Relaxed structures: Ti3Pt3GeSi2

In Ti3Pt3GeSi2, one Ti atom in 9 was replaced by Zr or Hf. All runs used one cell of 27 atoms, in which the atoms and the lattice relaxed.

Ti3Pt3GeSi2 (P3), relaxed in PBE (VASP):
{"group": "P3", "cell": {"a": 6.498, "c": 3.771}, "sites": [["Ge", "1a", 0, 0, 0.9998], ["Pt", "3d", 0.4159, 0.3457, 0.0009], ["Si", "1b", "1/3", "2/3", 0.9988], ["Si", "1c", "2/3", "1/3", 0.501], ["Ti", "3d", 0.0814, 0.3375, 0.4993]]}

Zr substituting for Ti in Ti3Pt3GeSi2 (P3), 1 in 9, relaxed in PBE (VASP):
27
Lattice="6.5264 -0.0044 3.7942 -3.2665 5.6427 3.7934 -3.2574 -5.6357 3.7908" pbc="T T T"
Ti -1.374 -1.446 1.895
Ti 1.936 -0.462 1.897
Ti -0.561 1.911 1.903
Pt -1.669 -3.7 3.799
Pt 0.912 -2.336 3.808
Ge -0.002 0 3.795
Ge 6.484 0.006 3.834
Pt -2.479 0.403 3.777
Pt 4.017 0.392 3.801
Pt 1.596 1.933 3.801
Pt -2.36 3.299 3.823
Si 0.025 3.737 3.824
Si -0.004 -3.764 5.686
Ti 2.691 -3.751 5.673
Ti -1.375 -1.457 5.673
Ti 1.946 -0.452 5.691
Zr -4.601 -0.45 5.681
Si -3.226 1.943 5.702
Ti -0.563 1.901 5.689
Si 3.276 1.905 5.695
Ti 1.892 4.204 5.696
Si 3.284 -1.906 7.543
Ge -0.033 0.002 7.538
Pt 0.904 -2.355 7.551
Pt -2.491 0.401 7.608
Pt 1.588 1.951 7.578
Si 0.001 3.756 7.585

Hf substituting for Ti in Ti3Pt3GeSi2 (P3), 1 in 9, relaxed in PBE (VASP):
27
Lattice="6.5223 -0.0037 3.7903 -3.2639 5.6397 3.7895 -3.256 -5.6334 3.787" pbc="T T T"
Ti -1.37 -1.44 1.894
Ti 1.935 -0.46 1.903
Ti -0.56 1.913 1.898
Pt -1.665 -3.708 3.787
Pt 0.913 -2.333 3.803
Ge -0.01 0.002 3.793
Ge 6.481 0.006 3.826
Pt -2.492 0.4 3.786
Pt 4.015 0.394 3.795
Pt 1.596 1.929 3.795
Pt -2.352 3.306 3.799
Si 0.026 3.732 3.818
Si 0 -3.757 5.681
Ti 2.688 -3.75 5.67
Ti -1.376 -1.46 5.67
Hf -4.593 -0.454 5.675
Ti 1.941 -0.455 5.68
Ti -0.563 1.903 5.684
Si 3.27 1.896 5.689
Si -3.222 1.951 5.692
Ti 1.894 4.202 5.688
Si 3.286 -1.909 7.537
Ge -0.038 0.004 7.536
Pt 0.91 -2.341 7.561
Pt -2.502 0.396 7.59
Pt 1.59 1.94 7.577
Si 0.007 3.752 7.578
